Crystal record: KGaSTe (R3m)

This crystal was modelled from LiGaSTe (R3m; itself made from Zn2SSe by substitution) by replacing Li by K.

Method
The geometry is from PBEsol (VASP, 520 eV cutoff) under symmetry constraints. Single-point runs followed with the hybrid HSE06@PBE (GPAW). Values from the machine-learned potential PET-MAD-S 1.6+D3(BJ) follow a separate relaxation.

Computing times, on virtual CPUs of a shared server
Method | k-points | One run
PBEsol (VASP) | 8×8×8 | not given
HSE06@PBE (GPAW) | 4×4×4 | 4.3 min on 2 CPUs
PET-MAD-S 1.6+D3(BJ) | n/a | under 1 s on 1 CPU
One run is the wall time to compute the 4-atom cell from scratch, at fixed geometry with those k-points, plus any analysis of its bands, orbitals and charges, which differs between methods.

A machine-learned potential finds that this structure, once disturbed, distorts and gains at least 14 meV per atom. Spin-orbit coupling is left out of the properties listed below, though the crystal holds Te. The formation energy's elemental references include the S8 molecule.

Properties
Property | Method and value
Band gap (eV) | PBEsol gives 0.65, HSE06@PBE gives 1.62
Formation energy (eV/atom) | PBEsol gives −0.637, PET-MAD-S 1.6+D3(BJ) gives −0.853
Volume per atom (Å³) | PBEsol gives 33.82, PET-MAD-S 1.6+D3(BJ) gives 33.75
Bulk modulus (GPa) | PET-MAD-S 1.6+D3(BJ) gives 28
Harmonic-mean electron mass (m_e) | PBEsol gives 0.124

In PBEsol the gap is nearly direct; the valence edge is mainly S p; the conduction edge is mainly Ga s and Te s.

Stability
At 0 K, PET-MAD-S 1.6+D3(BJ) finds no imaginary vibration in a supercell of 16 atoms.

Structure
The crystal is trigonal (R3m). Its primitive cell in POSCAR format:
KGaSTe
1.0
-4.3063 0 0
2.1532 -3.7294 0
2.1532 1.2431 8.423
K S Ga Te
1 1 1 1
Direct
0.0103 0.5051 0.5154
0.7973 0.8986 0.6959
0.9658 0.9829 0.9487
0.7266 0.3633 0.0899

K has 3 S at 2.91 Å; Ga has 1 S at 2.13 and 3 Te at 2.76 Å.